Relaxed structures: W

In pure W, one W atom in 32 (12-fold site) was replaced by Si or Lu. All runs used one cell of 32 atoms, in which the atoms and the lattice relaxed.

Si substituting for W (12-fold site) in W (Pm-3n), 1 in 32, relaxed in r2SCAN:
{"group": "Im-3", "cell": {"a": 10.075}, "sites": [["Si", "2a", 0, 0, 0], ["W", "6b", 0, 0, 0.5], ["W", "8c", 0.25, 0.25, 0.25], ["W", "24g", 0, 0.1254, 0.2465], ["W", "24g", 0, 0.3757, 0.2507]]}

Si substituting for W (12-fold site) in W (Pm-3n), 1 in 32, relaxed in PBEsol:
{"group": "Im-3", "cell": {"a": 10.035}, "sites": [["Si", "2a", 0, 0, 0], ["W", "6b", 0, 0, 0.5], ["W", "8c", 0.25, 0.25, 0.25], ["W", "24g", 0, 0.1253, 0.2466], ["W", "24g", 0, 0.3756, 0.2507]]}

Si substituting for W (12-fold site) in W (Pm-3n), 1 in 32, relaxed in HSE06:
{"group": "Im-3", "cell": {"a": 10.056}, "sites": [["Si", "2a", 0, 0, 0], ["W", "6b", 0, 0, 0.5], ["W", "8c", 0.25, 0.25, 0.25], ["W", "24g", 0, 0.1256, 0.2466], ["W", "24g", 0, 0.376, 0.2509]]}

Si substituting for W (12-fold site) in W (Pm-3n), 1 in 32, relaxed in HISS:
{"group": "Im-3", "cell": {"a": 10.036}, "sites": [["Si", "2a", 0, 0, 0], ["W", "6b", 0, 0, 0.5], ["W", "8c", 0.25, 0.25, 0.25], ["W", "24g", 0, 0.1257, 0.2465], ["W", "24g", 0, 0.3762, 0.2508]]}

Lu substituting for W (12-fold site) in W (Pm-3n), 1 in 32, relaxed in r2SCAN:
{"group": "Im-3", "cell": {"a": 10.149}, "sites": [["Lu", "2a", 0, 0, 0], ["W", "6b", 0, 0, 0.5], ["W", "8c", 0.25, 0.25, 0.25], ["W", "24g", 0, 0.1265, 0.2563], ["W", "24g", 0, 0.3755, 0.2504]]}

Lu substituting for W (12-fold site) in W (Pm-3n), 1 in 32, relaxed in PBEsol:
{"group": "Im-3", "cell": {"a": 10.103}, "sites": [["Lu", "2a", 0, 0, 0], ["W", "6b", 0, 0, 0.5], ["W", "8c", 0.25, 0.25, 0.25], ["W", "24g", 0, 0.1263, 0.2561], ["W", "24g", 0, 0.3754, 0.2505]]}

Lu substituting for W (12-fold site) in W (Pm-3n), 1 in 32, relaxed in HSE06:
{"group": "Im-3", "cell": {"a": 10.132}, "sites": [["Lu", "2a", 0, 0, 0], ["W", "6b", 0, 0, 0.5], ["W", "8c", 0.25, 0.25, 0.25], ["W", "24g", 0, 0.1266, 0.2569], ["W", "24g", 0, 0.3756, 0.2504]]}

Lu substituting for W (12-fold site) in W (Pm-3n), 1 in 32, relaxed in HISS:
{"group": "Im-3", "cell": {"a": 10.11}, "sites": [["Lu", "2a", 0, 0, 0], ["W", "6b", 0, 0, 0.5], ["W", "8c", 0.25, 0.25, 0.25], ["W", "24g", 0, 0.1266, 0.257], ["W", "24g", 0, 0.3757, 0.2503]]}
